Relaxed structures: Ag3As

Films of Ag3As with (0001) faces were cut to different thicknesses. Each has the bulk's composition, and bare surfaces. The in-plane lattice was held at the bulk's, and all atoms relaxed.

Ag3As (P63/mmc), relaxed in PBE (VASP):
{"group": "P6_3/mmc", "cell": {"a": 5.925, "c": 4.78}, "sites": [["Ag", "6h", 0.1659, 0.3319, 0.25], ["As", "2d", "1/3", "2/3", 0.75]]}

The (0001) surface of Ag3As (P63/mmc), 4.8 Å film, relaxed in PBE (VASP):
8
Lattice="5.9247 0 0 -2.9624 5.131 0 0 0 15.3903" pbc="T T F"
Ag 1.474 0.851 6.499
Ag 4.451 0.851 6.499
Ag 2.962 3.429 6.499
As 0 3.421 6.592
As 2.962 1.71 8.799
Ag 0 1.702 8.891
Ag -1.488 4.28 8.891
Ag 1.488 4.28 8.891

The (0001) surface of Ag3As (P63/mmc), 7.2 Å film, relaxed in PBE (VASP):
12
Lattice="5.9247 0 0 -2.9624 5.131 0 0 0 17.7805" pbc="T T F"
As 0 3.421 6.434
Ag 1.468 0.847 6.525
Ag 4.457 0.847 6.525
Ag 2.962 3.436 6.525
As 2.962 1.71 8.89
Ag 0 1.754 8.89
Ag -1.443 4.254 8.89
Ag 1.443 4.254 8.89
Ag 1.468 0.847 11.255
Ag 4.457 0.847 11.255
As 0 3.421 11.346
Ag 2.962 3.436 11.255

The (0001) surface of Ag3As (P63/mmc), 9.6 Å film, relaxed in PBE (VASP):
16
Lattice="5.9247 0 0 -2.9624 5.131 0 0 0 20.1708" pbc="T T F"
Ag 1.461 0.844 6.491
Ag 4.464 0.844 6.491
Ag 2.962 3.444 6.491
As 0 3.421 6.558
As 2.962 1.71 8.787
Ag 0 1.723 8.912
Ag -1.47 4.269 8.912
Ag 1.47 4.269 8.912
Ag 1.492 0.862 11.259
Ag 4.432 0.862 11.259
Ag 2.962 3.408 11.259
As 0 3.421 11.383
As 2.962 1.71 13.613
Ag 0 1.687 13.679
Ag -1.501 4.287 13.679
Ag 1.501 4.287 13.679
